BaTl2Se2O8 (R-3m)

BaTl2Se2O8 was built from SrTl2Se2O8 (R-3m) by replacing Sr by Ba.

Structure relaxed by HSE06 in our DFT code. Relaxed separately: r2SCAN (our DFT code), the hybrid HISS+SOC (our DFT code) and the machine-learned potential SevenNet-0.

Computing times, on virtual CPUs of a shared Intel Xeon server
Method | k-points | One run
HSE06 (our DFT code) | 6×6×6 | 98 s on 8 CPUs
HSE06 (VASP) | 3×3×3 | not given
r2SCAN (our DFT code) | 6×6×6 | 91 s on 1 CPU
LAK (VASP) | 6×6×6 | not given
HISS+SOC (our DFT code) | 3×3×3 | 3.3 min on 4 CPUs
HSE06+BSE (VASP) | 5×5×5 | not given
SevenNet-0 | n/a | under 1 s on 1 CPU
One run is the wall time to compute the 13-atom cell from scratch, at fixed geometry with those k-points, plus any analysis of its bands, orbitals and charges, which differs between methods. Semilocal runs correct the energies, forces and stresses of HSE06 (VASP) and HISS+SOC (our DFT code) for a coarse k-mesh, and a single run's time leaves them out. The time of a method with +BSE in its name includes its semilocal bands and screening, but not the run whose gap it borrows.

HISS is a doubly range-separated hybrid on PBE, with exact exchange only at middle range.

Property | HSE06 | r2SCAN | HISS+SOC | SevenNet-0
Band gap (eV) | 5.48 | 4.15 | 5.91 | n/a
Formation energy (eV/atom) | −1.255 | −1.360 | n/a | −1.273
Volume per atom (Å³) | 17.80 | 17.03 | 17.31 | 18.49
Bulk modulus (GPa) | n/a | n/a | 27 | 12
Harmonic-mean electron mass (m_e) | 0.890 | 0.603 | n/a | n/a
Harmonic-mean hole mass (m_e) | n/a | n/a | 3.29 | n/a
Shear modulus (GPa) | n/a | n/a | 5 | 3
Debye temperature from elasticity (K) | n/a | n/a | 114 | 86
Highest TO phonon at Γ (cm⁻¹) | n/a | n/a | 927 | 803

In HSE06 the gap is indirect. PBEsol in our DFT code disagrees on the Debye temperature from elasticity, giving 147 K. Excitons were added by the Bethe-Salpeter equation (HSE06+BSE, in VASP), on PBEsol bands moved rigidly to the gap of HSE06. In tests, such excitons' binding energies lay up to 35% above those of published calculations. The ions are held still. In a polar crystal their screening weakens the real binding, at times severalfold if it is well under 1 eV. The equation's k-mesh and limited bands can put its refractive index 5% off, or 10% near the absorption edge. HSE06's gap is often 1 to 3 eV too narrow in a wide-gap crystal, and about 1 eV in a thin film, which puts the excitons too low by as much, and an index up to 15% too high. In HSE06+BSE, the lowest direct exciton's binding energy is 1.35 eV and the mean refractive index at 589 nm is 2.01. The binding energy counts from the smallest direct gap, and that exciton is dark or weak.

At 0 K, PBEsol in our DFT code finds it unstable, with imaginary vibration at the zone centre (down to 39i cm⁻¹).

data_BaTl2Se2O8
_symmetry_space_group_name_H-M 'R-3m'
_symmetry_Int_Tables_number 166
_cell_length_a 5.929
_cell_length_b 5.929
_cell_length_c 22.801
_cell_angle_alpha 90
_cell_angle_beta 90
_cell_angle_gamma 120
loop_
_atom_site_label
_atom_site_fract_x
_atom_site_fract_y
_atom_site_fract_z
O1 0 0 0.327
O2 0.1824 0.3648 0.0893
Se1 0 0 0.3989
Ba1 0 0 0
Tl1 0 0 0.2049

Ba has 6 O at 2.77 Å; Se has 4 O at 1.64 Å.